Relaxed structures: BiIr2NbS8

Sheets with different numbers of (001) layers were taken from layered BiIr2NbS8, stacked as in the bulk. Indices refer to the conventional cell of the ordered crystal (Pmn21). Each sheet stands free in vacuum, and its atoms and in-plane lattice relaxed.

A sheet of BiIr2NbS8 (Pmn21), 1 layer, relaxed in r2SCAN+D3(BJ):
12
Lattice="12.0304 0 0 0 3.5649 0 0 0 16.2167" pbc="T T F"
S 1.511 1.782 6.518
S 10.71 0 6.628
S 7.094 1.782 6.902
S 4.229 0 7.019
Nb 0.885 0 8.063
Bi 9.477 1.782 8.123
Ir 6.302 0 8.195
Ir 3.171 1.782 8.216
S 5.246 1.782 9.431
S 11.728 1.782 9.485
S 8.131 0 9.608
S 2.531 0 9.721

A sheet of BiIr2NbS8 (Pmn21), 1 layer, relaxed in PBE+D3(BJ):
12
Lattice="12.0324 0 0 0 3.565 0 0 0 16.2167" pbc="T T F"
S 1.511 1.783 6.495
S 10.735 0 6.619
S 7.087 1.783 6.903
S 4.22 0 7.016
Nb 0.887 0 8.051
Bi 9.493 1.783 8.133
Ir 6.297 0 8.196
Ir 3.157 1.783 8.217
S 5.236 1.783 9.434
S 11.752 1.783 9.493
S 8.121 0 9.624
S 2.531 0 9.73

A sheet of BiIr2NbS8 (Pmn21), 2 layers, relaxed in r2SCAN+D3(BJ):
24
Lattice="12.0374 0 0 0 3.5678 0 0 0 21.7653" pbc="T T F"
S 1.521 1.784 6.406
S 10.715 0 6.512
S 7.092 1.784 6.806
S 4.239 0 6.917
Nb 0.891 0 7.951
Bi 9.48 1.784 8.003
Ir 6.305 0 8.104
Ir 3.175 1.784 8.109
S 5.25 1.784 9.331
S 11.738 1.784 9.354
S 8.144 0 9.504
S 2.537 0 9.607
S 10.529 0 12.18
S 1.317 1.784 12.309
S 4.932 0 12.552
S 7.802 1.784 12.668
Nb 11.148 1.784 13.725
Bi 2.561 0 13.799
Ir 5.729 1.784 13.837
Ir 8.858 0 13.865
S 0.296 0 15.149
S 6.782 0 15.073
S 3.914 1.784 15.27
S 9.493 1.784 15.373

A sheet of BiIr2NbS8 (Pmn21), 2 layers, relaxed in PBE+D3(BJ):
24
Lattice="12.0499 0 0 0 3.566 0 0 0 21.7653" pbc="T T F"
S 1.537 1.783 6.474
S 10.755 0 6.594
S 7.095 1.783 6.907
S 4.243 0 7.013
Nb 0.9 0 8.029
Bi 9.511 1.783 8.106
Ir 6.312 0 8.213
Ir 3.171 1.783 8.205
S 5.247 1.783 9.432
S 11.781 1.783 9.443
S 8.149 0 9.618
S 2.538 0 9.709
S 10.534 0 12.07
S 1.288 1.783 12.211
S 4.936 0 12.449
S 7.813 1.783 12.57
Nb 11.156 1.783 13.628
Bi 2.544 0 13.718
Ir 5.733 1.783 13.731
Ir 8.871 0 13.769
S 6.79 0 14.975
S 0.272 0 15.066
S 3.93 1.783 15.187
S 9.493 1.783 15.286
